CoNi4Fe3 (I4/mmm)

CoNi4Fe3 was derived from CoPt4Cu3 (I4/mmm) by replacing Cu by Fe, then replacing Pt by Ni.

How was it computed?
PBEsol: plane-wave DFT (our DFT code), gave the structure
MACE-MPA-0: machine-learned potential, relaxed for itself

Computing times, on virtual CPUs of a shared AMD EPYC server
Method | k-points | One run
PBEsol (our DFT code) | 9×9×2 | 2.1 min on 1 CPU
v2-sregTM (VASP) | 9×9×2 | not given
MACE-MPA-0 | n/a | under 1 s on 1 CPU
PBEsol+DMFT (w2dynamics) | 10×10×10 | not given
One run is the wall time to compute the 16-atom cell from scratch, at fixed geometry with those k-points, plus any analysis of its bands, orbitals and charges, which differs between methods. DMFT's k-points and times are for primitive cells, which can have fewer atoms, and one run covers its bands and all the iterations of its loop.

The spins were started antiparallel, and another order may lie lower.

What does the calculation predict?
Property | Method and value
Formation energy (eV/atom) | MACE-MPA-0 gives −0.051
Volume per atom (Å³) | MACE-MPA-0 gives 11.30
Bulk modulus (GPa) | MACE-MPA-0 gives 196

r2SCAN in the program VASP has no result, as it failed a test of convergence. The hybrid HSE12s in our DFT code has no result, as its electronic state failed the program's own checks. Dynamical mean-field theory (PBEsol+DMFT in w2dynamics; U = 7.3 eV and J = 0.88 eV on Co d; U = 6.6 eV and J = 0.82 eV on Fe d; U = 8.5 eV and J = 0.93 eV on Ni d) describes the paramagnet at 600 K. Such results depend on U and J. The paramagnet is a bad metal, in which d electrons of Fe scatter too strongly to form quasiparticles, so it has no mass enhancement. It has unscreened d moments of up to 2.3 μB.

What is known of its stability?
At 0 K, MACE-MPA-0 finds no imaginary vibration in a supercell of 64 atoms.

Where are the atoms?
The crystal is tetragonal (I4/mmm). Its 16-atom cell in fractional coordinates:
a, b, c = 3.475, 3.475, 14.16 Å; α, β, γ = 90°, 90°, 90°
Co 0 0 0
Co 0.5 0.5 0.5
Fe 0.5 0.5 0
Fe 0.5 0.5 0.2497
Fe 0 0 0.2503
Fe 0 0 0.5
Fe 0 0 0.7497
Fe 0.5 0.5 0.7503
Ni 0 0.5 0.3756
Ni 0.5 0 0.1244
Ni 0.5 0 0.3756
Ni 0 0.5 0.1244
Ni 0.5 0 0.8756
Ni 0 0.5 0.6244
Ni 0 0.5 0.8756
Ni 0.5 0 0.6244